Crystal record: Li2BaSrBr6 (P4/mmm)

This crystal was built from Li2BaSrF6 (P4/mmm; itself made from LiBaH3 by substitution) by replacing F by Br.

VASP relaxed the cell in PBEsol, with PBE PAW potentials (Li_sv, Br, Sr_sv, Ba_sv), a 520 eV cutoff, Gaussian smearing of 0.02 eV. That geometry also served for the hybrid PBE0@PBE (GPAW). A copy was also relaxed with the machine-learned potential PET-MAD-S 1.6.

Computing times, on virtual CPUs of a shared server
Method | k-points | One run
PBEsol (VASP) | 5×5×3 | not given
r2SCAN (GPAW) | 5×5×3 | 6.5 min on 2 CPUs
PBE0@PBE (GPAW) | 3×3×2 | 2 min on 2 CPUs
PET-MAD-S 1.6 | n/a | under 1 s on 1 CPU
One run is the wall time to compute the 10-atom cell from scratch, at fixed geometry with those k-points, plus any analysis of its bands, orbitals and charges, which differs between methods.

A machine-learned potential finds that this structure, once disturbed, distorts and gains at least 139 meV per atom. The PBE0@PBE k-mesh misses a band edge, which was reached by a step of 0.15 eV along the PBEsol bands. The formation energy's elemental references include the Br2 molecule.

data_Li2BaSrBr6
_symmetry_space_group_name_H-M 'P4/mmm'
_symmetry_Int_Tables_number 123
_cell_length_a 5.066
_cell_length_b 5.066
_cell_length_c 10.123
_cell_angle_alpha 90
_cell_angle_beta 90
_cell_angle_gamma 90
loop_
_atom_site_label
_atom_site_fract_x
_atom_site_fract_y
_atom_site_fract_z
Li1 0.5 0.5 0.2514
Br1 0 0.5 0.2545
Br2 0.5 0.5 0
Br3 0.5 0.5 0.5
Sr1 0 0 0.5
Ba1 0 0 0

Method | Band gap (eV) | Formation energy (eV/atom) | Volume per atom (Å³) | Bulk modulus (GPa)
PBEsol | 3.17 | −1.936 | 25.99 | n/a
PBE0@PBE | 5.18 | n/a | n/a | n/a
PET-MAD-S 1.6 | n/a | −2.159 | 27.02 | 32

In PBEsol the gap is indirect; the valence edge is mainly Br p.

At 0 K, PET-MAD-S 1.6 finds it unstable, with imaginary vibration at the zone centre (down to 56i cm⁻¹).